Relaxed structures: WC

In strained WC, one C atom in 18 was replaced by B or Se. All runs used one cell of 36 atoms, in which the atoms and the lattice normal to the strained plane relaxed.

WC (P-6m2), under -3% of biaxial strain in the (0001) plane, relaxed in PBE (Quantum ESPRESSO):
{"group": "P-6m2", "cell": {"a": 2.836, "c": 2.881}, "sites": [["C", "1e", "2/3", "1/3", 0], ["W", "1b", 0, 0, 0.5]]}

B substituting for C in WC (P-6m2), under -3% of biaxial strain in the (0001) plane, 1 in 18, relaxed in PBE (Quantum ESPRESSO):
{"group": "R3m", "cell": {"a": 8.509, "c": 17.337}, "sites": [["B", "3a", 0, 0, 0.8611], ["C", "3a", 0, 0, 0.0281], ["C", "3a", 0, 0, 0.1946], ["C", "3a", 0, 0, 0.361], ["C", "3a", 0, 0, 0.5276], ["C", "3a", 0, 0, 0.6942], ["C", "18c", 0.0004, 0.3336, 0.5278], ["C", "18c", 0.0005, 0.3335, 0.0278], ["W", "9b", 0.2216, 0.4431, 0.4438], ["W", "9b", 0.2217, 0.4434, 0.6117], ["W", "9b", 0.2221, 0.4441, 0.9444], ["W", "9b", 0.2222, 0.4443, 0.778], ["W", "9b", 0.2222, 0.1111, 0.4445], ["W", "9b", 0.2222, 0.4444, 0.2775]]}

Se substituting for C in WC (P-6m2), under -3% of biaxial strain in the (0001) plane, 1 in 18, relaxed in PBE (Quantum ESPRESSO):
{"group": "R3m", "cell": {"a": 8.509, "c": 17.583}, "sites": [["C", "3a", 0, 0, 0.0294], ["C", "3a", 0, 0, 0.1944], ["C", "3a", 0, 0, 0.3601], ["C", "3a", 0, 0, 0.5276], ["C", "3a", 0, 0, 0.6938], ["C", "18c", 0.002, 0.3351, 0.1944], ["C", "18c", 0.0033, 0.3354, 0.0277], ["Se", "3a", 0, 0, 0.8613], ["W", "9b", 0.2159, 0.4317, 0.4392], ["W", "9b", 0.2159, 0.4318, 0.6165], ["W", "9b", 0.2216, 0.1108, 0.4447], ["W", "9b", 0.2221, 0.4442, 0.7787], ["W", "9b", 0.2222, 0.4444, 0.277], ["W", "9b", 0.2222, 0.4444, 0.944]]}
